Relaxed structures: Na2Pb2Cl3I3

Hydrostatic pressure was applied to Na2Pb2Cl3I3. The atoms and the lattice relaxed at each pressure.

Na2Pb2Cl3I3 (P-4m2), unstable to distortion according to a learned potential, relaxed in PBE (VASP):
{"group": "P-4m2", "cell": {"a": 5.816, "c": 12.628}, "sites": [["Cl", "1d", 0, 0, 0.5], ["Cl", "2g", 0, 0.5, 0.6664], ["I", "1a", 0, 0, 0], ["I", "2g", 0, 0.5, 0.1976], ["Na", "1b", 0.5, 0.5, 0], ["Na", "1c", 0.5, 0.5, 0.5], ["Pb", "2e", 0, 0, 0.2796]]}

Na2Pb2Cl3I3 (P-4m2), at 0.5 GPa, relaxed in PBE (VASP):
{"group": "P-4m2", "cell": {"a": 5.742, "c": 12.586}, "sites": [["Cl", "1d", 0, 0, 0.5], ["Cl", "2g", 0, 0.5, 0.6633], ["I", "1a", 0, 0, 0], ["I", "2g", 0, 0.5, 0.1941], ["Na", "1b", 0.5, 0.5, 0], ["Na", "1c", 0.5, 0.5, 0.5], ["Pb", "2e", 0, 0, 0.28]]}

Na2Pb2Cl3I3 (P-4m2), at 1 GPa, relaxed in PBE (VASP):
{"group": "P-4m2", "cell": {"a": 5.675, "c": 12.563}, "sites": [["Cl", "1d", 0, 0, 0.5], ["Cl", "2g", 0, 0.5, 0.6605], ["I", "1a", 0, 0, 0], ["I", "2g", 0, 0.5, 0.1912], ["Na", "1b", 0.5, 0.5, 0], ["Na", "1c", 0.5, 0.5, 0.5], ["Pb", "2e", 0, 0, 0.2804]]}

Na2Pb2Cl3I3 (P-4m2), at 2 GPa, relaxed in PBE (VASP) (doubtful):
{"group": "P-4m2", "cell": {"a": 5.542, "c": 12.603}, "sites": [["Cl", "1d", 0, 0, 0.5], ["Cl", "2g", 0, 0.5, 0.6543], ["I", "1a", 0, 0, 0], ["I", "2g", 0, 0.5, 0.1863], ["Na", "1b", 0.5, 0.5, 0], ["Na", "1c", 0.5, 0.5, 0.5], ["Pb", "2e", 0, 0, 0.2823]]}
